Relaxed structures: SnPt3Se8

One point defect at a time was put into SnPt3Se8: Se vacancy (site 3 of 4); Pt interstitial; F interstitial. The perfect cell has 24 atoms. Its lattice was held, and the atoms relaxed.

SnPt3Se8 (C2/m), relaxed in r2SCAN+rVV10:
{"group": "C2/m", "cell": {"a": 23.245, "b": 3.747, "c": 6.484, "beta": 105.89}, "sites": [["Pt", "2a", 0, 0, 0], ["Pt", "4i", 0.2494, 0.5, 0.7491], ["Se", "4i", 0.0622, 0.5, 0.2096], ["Se", "4i", 0.0673, 0, 0.7532], ["Se", "4i", 0.1916, 0, 0.5247], ["Se", "4i", 0.193, 0.5, 0.0288], ["Sn", "2d", 0, 0.5, 0.5]]}

A neutral Se vacancy (site 3 of 4) in SnPt3Se8 (C2/m), 24-atom cell, relaxed in r2SCAN+rVV10:
23
Lattice="1.7101 3.7465 -6.2545 -1.7102 3.7471 6.2548 11.6221 -1.8736 -0.1213" pbc="T T T"
Se 11.307 1.864 -4.845
Pt 7.141 3.745 -4.725
Se 8.068 1.849 -3.333
Se 5.304 3.745 -2.987
Pt 6.306 1.902 -1.581
Se 1.94 3.754 -1.576
Pt 6.305 5.588 -1.58
Se 10.499 -0.005 -1.437
Se 10.484 3.753 -1.424
Se 7.19 -0.002 -0.27
Se 7.3 3.746 -0.223
Pt 11.573 1.875 -0.142
Se 4.479 1.884 0.149
Se 4.481 5.607 0.15
Se 1.049 1.882 1.28
Se 1.058 5.614 1.281
Se 9.587 1.886 1.413
Pt 5.498 3.746 1.507
Se 6.358 1.894 2.921
Sn 10.727 0.004 2.988
Sn 10.739 3.746 2.99
Se 0.243 3.743 4.675
Pt 9.876 1.874 6.116

A neutral Se vacancy (site 3 of 4) in SnPt3Se8 (C2/m), 24-atom cell, relaxed in rVV10 (doubtful: it relaxed to a cell whose proportions differ from the given one's by over 8%):
23
Lattice="1.7611 3.8569 -6.4347 -1.7596 3.8553 6.4342 11.2042 -1.9258 -0.332" pbc="T T T"
Se 10.925 1.915 -5.199
Pt 6.934 3.856 -4.97
Se 7.856 1.901 -3.543
Se 5.076 3.855 -3.168
Se 10.091 0 -1.675
Pt 6.075 1.961 -1.742
Se 10.069 3.864 -1.652
Pt 6.074 5.751 -1.742
Se 1.994 3.861 -1.618
Se 6.945 -0.001 -0.41
Pt 11.177 1.933 -0.35
Se 7.12 3.855 -0.331
Se 4.239 1.948 0.05
Se 4.243 5.762 0.051
Se 9.153 1.948 1.238
Se 1.086 1.937 1.312
Se 1.095 5.779 1.314
Pt 5.249 3.856 1.448
Sn 10.32 0.007 2.876
Se 6.097 1.954 2.892
Sn 10.319 3.856 2.868
Se 0.251 3.855 4.814
Pt 9.427 1.93 6.087

A neutral Pt interstitial in SnPt3Se8 (C2/m), 24-atom cell, relaxed in r2SCAN+rVV10:
25
Lattice="1.7101 3.7465 -6.2545 -1.7102 3.7471 6.2548 11.6221 -1.8736 -0.1213" pbc="T T T"
Se 11.128 2.136 -5.03
Pt 6.993 3.623 -4.844
Se 7.926 1.681 -3.467
Pt 10.299 0.765 -3.27
Sn 12.376 3.726 -3.26
Sn 1.082 1.809 -3.053
Se 5.151 3.633 -3.114
Pt 6.082 1.738 -1.711
Pt 6.102 5.493 -1.72
Se 1.974 3.772 -1.532
Se 10.478 3.705 -1.398
Se 10.217 0.038 -1.053
Se 7.041 -0.107 -0.353
Se 7.055 3.613 -0.337
Pt 11.602 1.869 -0.062
Pt 11.546 5.597 -0.106
Se 4.296 1.731 0.043
Se 4.312 5.5 0.04
Se 1.037 1.846 1.32
Se 1.126 5.646 1.302
Pt 5.233 3.601 1.404
Se 9.631 1.926 1.466
Se 6.234 1.756 2.808
Se 3.409 3.616 3.156
Se 0.222 3.674 4.75

A neutral Pt interstitial in SnPt3Se8 (C2/m), 24-atom cell, relaxed in rVV10 (doubtful: it relaxed to a cell whose proportions differ from the given one's by over 8%):
25
Lattice="1.7611 3.8569 -6.4347 -1.7596 3.8553 6.4342 11.2042 -1.9258 -0.332" pbc="T T T"
Se 10.769 2.122 -5.409
Pt 6.792 3.793 -5.062
Se 7.688 1.804 -3.651
Pt 10.02 0.736 -3.567
Sn 11.972 3.802 -3.597
Se 4.916 3.798 -3.281
Sn 1.246 1.81 -3.131
Pt 5.886 5.703 -1.855
Pt 5.838 1.844 -1.842
Se 10.065 3.781 -1.649
Se 2.035 3.86 -1.577
Se 9.84 -0.016 -1.313
Se 6.807 -0.048 -0.452
Se 6.831 3.761 -0.446
Pt 11.18 5.707 -0.335
Se 4.048 1.844 -0.021
Pt -0.004 3.806 0.048
Se 4.091 5.708 -0.03
Se 1.071 1.858 1.332
Se 9.184 1.945 1.283
Se 1.18 5.754 1.3
Pt 4.987 3.76 1.371
Se 5.995 1.854 2.804
Se 3.134 3.764 3.172
Se 0.246 3.711 4.871

A neutral F interstitial in SnPt3Se8 (C2/m), 24-atom cell, relaxed in r2SCAN+rVV10:
25
Lattice="1.7101 3.7465 -6.2545 -1.7102 3.7471 6.2548 11.6221 -1.8736 -0.1213" pbc="T T T"
Se 11.545 2.02 -4.887
Pt 6.907 3.745 -4.797
Se 7.892 1.888 -3.415
Se 5.111 3.745 -3.062
Sn 1.093 5.622 -3.034
Pt 6.056 1.88 -1.685
Pt 6.046 5.612 -1.682
Se 2.121 3.663 -1.594
Se 10.752 3.747 -1.334
Se 10.719 0 -1.228
Se 7.017 -0.003 -0.3
Se 7.029 3.748 -0.294
Pt 0.255 0.017 0.071
Se 4.283 1.881 0.082
Pt 0.255 3.731 0.07
Se 4.25 5.612 0.079
Se 9.835 1.728 1.366
Se 1.33 1.874 1.364
Se 1.181 5.62 1.435
Pt 5.222 3.748 1.461
F 8.27 3.746 2.494
Se 6.18 1.857 2.85
Sn 10.425 3.747 2.861
Se 3.406 3.747 3.19
Se 0.414 3.831 4.663

A neutral F interstitial in SnPt3Se8 (C2/m), 24-atom cell, relaxed in rVV10 (doubtful: it relaxed to a cell whose proportions differ from the given one's by over 8%):
25
Lattice="1.7611 3.8569 -6.4347 -1.7596 3.8553 6.4342 11.2042 -1.9258 -0.332" pbc="T T T"
Se 11.094 2.044 -5.232
Pt 6.805 3.856 -5.019
Se 7.768 1.953 -3.61
Se 4.973 3.857 -3.234
Sn 1.013 5.787 -3.158
Pt 5.926 1.938 -1.824
Pt 5.92 5.775 -1.82
Se 2.095 3.805 -1.642
Se 10.235 3.86 -1.6
Se 10.254 0.004 -1.489
Se 6.88 -0.001 -0.409
Se 6.882 3.858 -0.399
Se 4.126 1.933 -0.001
Pt 0.18 3.843 0.049
Se 4.098 5.782 -0.004
Pt 0.177 0.015 0.051
Se 9.337 1.82 1.201
Se 1.258 1.929 1.374
Pt 5.049 3.858 1.413
Se 1.165 5.785 1.412
F 7.864 3.854 2.405
Se 6.009 1.902 2.835
Sn 10.077 3.859 2.775
Se 3.215 3.856 3.203
Se 0.337 3.907 4.798
